Relaxed structures: Sc4IrCoNi2

Films of Sc4IrCoNi2 with (11-20) faces were cut to different thicknesses. Each has the bulk's composition, and bare surfaces. Indices refer to the conventional cell of the ordered crystal (R-3m). On the cubic axes of the simpler crystal in which Co and Ir aren't told apart, (11-20) is of the type {110}. The in-plane lattice was held at the bulk's, and all atoms relaxed.

Sc4IrCoNi2 (R-3m), relaxed in r2SCAN+rVV10:
{"group": "R-3m", "cell": {"a": 4.448, "c": 21.778}, "sites": [["Co", "3a", 0, 0, 0], ["Ir", "3b", 0, 0, 0.5], ["Ni", "6c", 0, 0, 0.2501], ["Sc", "6c", 0, 0, 0.123], ["Sc", "6c", 0, 0, 0.3732]]}

The (11-20) surface of Sc4IrCoNi2 (R-3m), 4.4 Å film, relaxed in r2SCAN:
16
Lattice="7.7239 0.0013 0 -2.5799 7.2867 0 0 0 15.2144" pbc="T T F"
Sc 6.453 0.968 6.414
Sc 3.89 2.781 6.427
Sc 1.254 4.507 6.427
Sc -1.309 6.32 6.414
Ir 3.862 0.001 6.731
Ni 1.309 1.754 6.801
Ni 3.835 5.534 6.801
Co -1.29 3.643 6.937
Co 0 0 8.278
Ni 5.125 1.89 8.413
Ni 0.019 5.398 8.413
Ir 2.572 3.644 8.483
Sc 2.544 0.864 8.788
Sc -0.019 2.677 8.8
Sc 5.163 4.611 8.8
Sc 2.6 6.424 8.788

The (11-20) surface of Sc4IrCoNi2 (R-3m), 4.4 Å film, relaxed in PBEsol:
16
Lattice="7.6613 0.0001 0 -2.5601 7.2309 0 0 0 15.2144" pbc="T T F"
Sc 6.402 0.965 6.418
Sc 3.863 2.764 6.424
Sc 1.238 4.467 6.424
Sc -1.301 6.266 6.418
Ir 3.831 0 6.742
Ni 1.322 1.732 6.811
Ni 3.779 5.499 6.811
Co -1.28 3.615 6.957
Co 0 0 8.258
Ni 5.059 1.884 8.404
Ni 0.042 5.347 8.404
Ir 2.551 3.615 8.472
Sc 2.519 0.851 8.79
Sc -0.021 2.65 8.797
Sc 5.122 4.581 8.797
Sc 2.583 6.38 8.79

The (11-20) surface of Sc4IrCoNi2 (R-3m), 4.4 Å film, relaxed in r2SCAN+rVV10:
16
Lattice="7.6999 0.0021 0 -2.5712 7.262 0 0 0 15.2144" pbc="T T F"
Sc 6.434 0.969 6.408
Sc 3.88 2.775 6.42
Sc 1.249 4.489 6.42
Sc -1.305 6.296 6.408
Ir 3.85 0.001 6.734
Ni 1.311 1.745 6.804
Ni 3.818 5.519 6.804
Co -1.286 3.631 6.938
Co 0 0 8.277
Ni 5.104 1.888 8.41
Ni 0.025 5.376 8.41
Ir 2.564 3.632 8.48
Sc 2.534 0.858 8.795
Sc -0.02 2.665 8.806
Sc 5.148 4.6 8.806
Sc 2.594 6.406 8.795

The (11-20) surface of Sc4IrCoNi2 (R-3m), 6.6 Å film, relaxed in r2SCAN:
24
Lattice="7.7239 0.0013 0 -2.5799 7.2867 0 0 0 17.4288" pbc="T T F"
Sc 6.447 0.937 6.452
Sc 3.895 2.746 6.452
Sc 1.249 4.542 6.452
Sc -1.303 6.351 6.452
Ir 3.862 0.001 6.599
Ni 1.279 1.8 6.71
Co -1.29 3.643 6.717
Ni 3.865 5.488 6.71
Co 0 0 8.714
Sc 2.568 0.873 8.714
Ni 5.162 1.878 8.714
Sc -0.039 2.716 8.714
Ir 2.572 3.644 8.714
Sc 5.183 4.572 8.714
Ni -0.018 5.41 8.714
Sc 2.576 6.415 8.714
Ni 1.279 1.8 10.719
Co -1.29 3.643 10.712
Ni 3.865 5.488 10.719
Ir 3.862 0.001 10.83
Sc 6.447 0.937 10.977
Sc 3.895 2.746 10.977
Sc 1.249 4.542 10.977
Sc -1.303 6.351 10.977

The (11-20) surface of Sc4IrCoNi2 (R-3m), 6.6 Å film, relaxed in PBEsol:
24
Lattice="7.6613 0.0001 0 -2.5601 7.2309 0 0 0 17.4288" pbc="T T F"
Sc 6.399 0.937 6.469
Sc 3.87 2.731 6.466
Sc 1.232 4.5 6.466
Sc -1.298 6.294 6.469
Ir 3.831 0 6.61
Ni 1.29 1.78 6.719
Co -1.28 3.615 6.746
Ni 3.811 5.451 6.719
Co 0 0 8.714
Sc 2.547 0.862 8.714
Ni 5.106 1.866 8.714
Sc -0.036 2.689 8.714
Ir 2.551 3.615 8.714
Sc 5.137 4.542 8.714
Ni -0.005 5.365 8.714
Sc 2.554 6.369 8.714
Ni 1.29 1.78 10.71
Co -1.28 3.615 10.683
Ni 3.811 5.451 10.71
Ir 3.831 0 10.819
Sc 6.399 0.937 10.959
Sc 3.87 2.731 10.963
Sc 1.232 4.5 10.963
Sc -1.298 6.294 10.959

The (11-20) surface of Sc4IrCoNi2 (R-3m), 6.6 Å film, relaxed in r2SCAN+rVV10:
24
Lattice="7.6999 0.0021 0 -2.5712 7.262 0 0 0 17.4288" pbc="T T F"
Sc 6.429 0.936 6.45
Sc 3.883 2.74 6.449
Sc 1.245 4.525 6.449
Sc -1.3 6.329 6.45
Ir 3.85 0.001 6.603
Ni 1.279 1.793 6.713
Co -1.286 3.631 6.722
Ni 3.85 5.471 6.713
Co 0 0 8.714
Sc 2.559 0.87 8.714
Ni 5.143 1.872 8.714
Sc -0.039 2.706 8.714
Ir 2.564 3.632 8.714
Sc 5.168 4.558 8.714
Ni -0.014 5.392 8.714
Sc 2.57 6.395 8.714
Ni 1.279 1.793 10.716
Co -1.286 3.631 10.707
Ni 3.85 5.471 10.716
Ir 3.85 0.001 10.826
Sc 6.429 0.936 10.979
Sc 3.883 2.74 10.98
Sc 1.245 4.525 10.98
Sc -1.3 6.329 10.979

The (11-20) surface of Sc4IrCoNi2 (R-3m), 8.9 Å film, relaxed in r2SCAN:
32
Lattice="7.7239 0.0013 0 -2.5799 7.2867 0 0 0 19.6432" pbc="T T F"
Sc 6.448 0.94 6.419
Sc 3.9 2.746 6.411
Sc 1.244 4.542 6.411
Sc -1.304 6.348 6.419
Ir 3.862 0.001 6.63
Ni 1.271 1.803 6.73
Ni 3.873 5.485 6.73
Co -1.29 3.643 6.782
Co 0 0 8.587
Ni 5.151 1.858 8.633
Ir 2.572 3.644 8.635
Ni -0.007 5.43 8.633
Sc 2.552 0.887 8.719
Sc -0.036 2.72 8.735
Sc 5.18 4.568 8.735
Sc 2.592 6.401 8.719
Sc 6.47 0.925 10.908
Sc 3.882 2.758 10.925
Sc 1.262 4.53 10.925
Sc -1.326 6.363 10.908
Ir 3.862 0.001 11.009
Ni 1.283 1.787 11.01
Ni 3.861 5.501 11.01
Co -1.29 3.643 11.056
Co 0 0 12.861
Ni 5.163 1.841 12.913
Ni -0.019 5.447 12.913
Ir 2.572 3.644 13.013
Sc 2.534 0.899 13.233
Sc -0.014 2.704 13.224
Sc 5.158 4.584 13.224
Sc 2.61 6.389 13.233

The (11-20) surface of Sc4IrCoNi2 (R-3m), 8.9 Å film, relaxed in PBEsol:
32
Lattice="7.6613 0.0001 0 -2.5601 7.2309 0 0 0 19.6432" pbc="T T F"
Sc 6.4 0.937 6.445
Sc 3.872 2.729 6.433
Sc 1.229 4.502 6.433
Sc -1.299 6.294 6.445
Ir 3.831 0 6.654
Ni 1.28 1.786 6.753
Co -1.28 3.615 6.82
Ni 3.821 5.445 6.753
Co 0 0 8.58
Ni 5.093 1.842 8.629
Ir 2.551 3.615 8.636
Ni 0.008 5.389 8.629
Sc 2.529 0.876 8.733
Sc -0.039 2.695 8.747
Sc 5.14 4.536 8.747
Sc 2.572 6.355 8.733
Sc 6.42 0.921 10.896
Sc 3.852 2.739 10.91
Sc 1.249 4.492 10.91
Sc -1.319 6.31 10.896
Ir 3.831 0 11.007
Ni 1.288 1.774 11.014
Ni 3.813 5.457 11.014
Co -1.28 3.615 11.064
Co 0 0 12.823
Ni 5.101 1.83 12.89
Ni 0 5.401 12.89
Ir 2.551 3.615 12.989
Sc 2.509 0.886 13.211
Sc -0.019 2.678 13.198
Sc 5.12 4.553 13.198
Sc 2.592 6.345 13.211

The (11-20) surface of Sc4IrCoNi2 (R-3m), 8.9 Å film, relaxed in r2SCAN+rVV10:
32
Lattice="7.6999 0.0021 0 -2.5712 7.262 0 0 0 19.6432" pbc="T T F"
Sc 6.429 0.939 6.42
Sc 3.888 2.739 6.411
Sc 1.241 4.525 6.411
Sc -1.301 6.325 6.42
Ir 3.85 0.001 6.638
Ni 1.271 1.797 6.738
Ni 3.858 5.467 6.738
Co -1.286 3.631 6.789
Co 0 0 8.594
Ni 5.132 1.851 8.637
Ir 2.564 3.632 8.639
Ni -0.004 5.413 8.637
Sc 2.543 0.883 8.724
Sc -0.037 2.709 8.74
Sc 5.165 4.555 8.74
Sc 2.586 6.381 8.724
Sc 6.451 0.924 10.903
Sc 3.871 2.75 10.919
Sc 1.258 4.514 10.919
Sc -1.322 6.34 10.903
Ir 3.85 0.001 11.004
Ni 1.282 1.782 11.006
Co -1.286 3.631 11.05
Ni 3.847 5.482 11.006
Co 0 0 12.854
Ni 5.143 1.836 12.905
Ni -0.015 5.428 12.905
Ir 2.564 3.632 13.005
Sc 2.527 0.894 13.232
Sc -0.015 2.694 13.223
Sc 5.144 4.57 13.223
Sc 2.602 6.37 13.232

The (11-20) surface of Sc4IrCoNi2 (R-3m), 11.1 Å film, relaxed in r2SCAN:
40
Lattice="7.7239 0.0013 0 -2.5799 7.2867 0 0 0 21.8576" pbc="T T F"
Sc 6.452 0.937 6.411
Sc 3.893 2.75 6.408
Sc 1.251 4.538 6.408
Sc -1.308 6.352 6.411
Ir 3.862 0.001 6.612
Ni 1.267 1.809 6.71
Ni 3.877 5.479 6.71
Co -1.29 3.643 6.76
Co 0 0 8.654
Sc 2.549 0.887 8.691
Ni 5.155 1.853 8.67
Sc -0.037 2.717 8.715
Ir 2.572 3.644 8.666
Sc 5.181 4.571 8.715
Ni -0.011 5.435 8.67
Sc 2.595 6.401 8.691
Ir 3.862 0.001 10.929
Sc 6.469 0.921 10.929
Ni 1.292 1.807 10.929
Sc 3.891 2.749 10.929
Co -1.29 3.643 10.929
Sc 1.253 4.539 10.929
Ni 3.852 5.481 10.929
Sc -1.325 6.367 10.929
Sc -0.037 2.717 13.143
Sc 5.181 4.571 13.143
Co 0 0 13.204
Sc 2.549 0.887 13.167
Ni 5.155 1.853 13.188
Ir 2.572 3.644 13.192
Ni -0.011 5.435 13.188
Sc 2.595 6.401 13.167
Ni 1.267 1.809 15.148
Co -1.29 3.643 15.098
Ni 3.877 5.479 15.148
Ir 3.862 0.001 15.246
Sc 6.452 0.937 15.447
Sc 3.893 2.75 15.45
Sc 1.251 4.538 15.45
Sc -1.308 6.352 15.447

The (11-20) surface of Sc4IrCoNi2 (R-3m), 11.1 Å film, relaxed in PBEsol:
40
Lattice="7.6613 0.0001 0 -2.5601 7.2309 0 0 0 21.8576" pbc="T T F"
Sc 6.403 0.934 6.448
Sc 3.866 2.732 6.442
Sc 1.235 4.499 6.442
Sc -1.302 6.297 6.448
Ir 3.831 0 6.643
Ni 1.275 1.791 6.74
Ni 3.826 5.44 6.74
Co -1.28 3.615 6.804
Co 0 0 8.666
Sc 2.526 0.877 8.712
Ni 5.099 1.838 8.679
Sc -0.039 2.693 8.736
Ir 2.551 3.615 8.68
Sc 5.14 4.538 8.736
Ni 0.002 5.393 8.679
Sc 2.575 6.354 8.712
Ir 3.831 0 10.929
Sc 6.42 0.915 10.929
Ni 1.295 1.796 10.929
Sc 3.863 2.729 10.929
Co -1.28 3.615 10.929
Sc 1.238 4.502 10.929
Ni 3.806 5.435 10.929
Sc -1.319 6.316 10.929
Sc 2.526 0.877 13.145
Sc -0.039 2.693 13.122
Sc 5.14 4.538 13.122
Sc 2.575 6.354 13.145
Co 0 0 13.192
Ni 5.099 1.838 13.179
Ir 2.551 3.615 13.178
Ni 0.002 5.393 13.179
Ni 1.275 1.791 15.117
Co -1.28 3.615 15.053
Ni 3.826 5.44 15.117
Ir 3.831 0 15.215
Sc 6.403 0.934 15.409
Sc 3.866 2.732 15.416
Sc 1.235 4.499 15.416
Sc -1.302 6.297 15.409

The (11-20) surface of Sc4IrCoNi2 (R-3m), 11.1 Å film, relaxed in r2SCAN+rVV10:
40
Lattice="7.6999 0.0021 0 -2.5712 7.262 0 0 0 21.8576" pbc="T T F"
Sc 6.433 0.935 6.416
Sc 3.881 2.743 6.412
Sc 1.248 4.521 6.412
Sc -1.305 6.329 6.416
Ir 3.85 0.001 6.623
Ni 1.267 1.803 6.721
Ni 3.862 5.461 6.721
Co -1.286 3.631 6.77
Co 0 0 8.662
Sc 2.54 0.883 8.699
Ni 5.136 1.847 8.676
Sc -0.037 2.707 8.723
Ir 2.564 3.632 8.673
Sc 5.166 4.557 8.723
Ni -0.008 5.417 8.676
Sc 2.589 6.381 8.699
Ir 3.85 0.001 10.929
Sc 6.45 0.92 10.929
Ni 1.291 1.802 10.929
Sc 3.88 2.741 10.929
Co -1.286 3.631 10.929
Sc 1.248 4.523 10.929
Ni 3.838 5.462 10.929
Sc -1.321 6.344 10.929
Sc -0.037 2.707 13.135
Sc 5.166 4.557 13.135
Co 0 0 13.195
Sc 2.54 0.883 13.159
Ni 5.136 1.847 13.181
Ir 2.564 3.632 13.184
Ni -0.008 5.417 13.181
Sc 2.589 6.381 13.159
Ni 1.267 1.803 15.137
Co -1.286 3.631 15.087
Ni 3.862 5.461 15.137
Ir 3.85 0.001 15.235
Sc 6.433 0.935 15.442
Sc 3.881 2.743 15.446
Sc 1.248 4.521 15.446
Sc -1.305 6.329 15.442
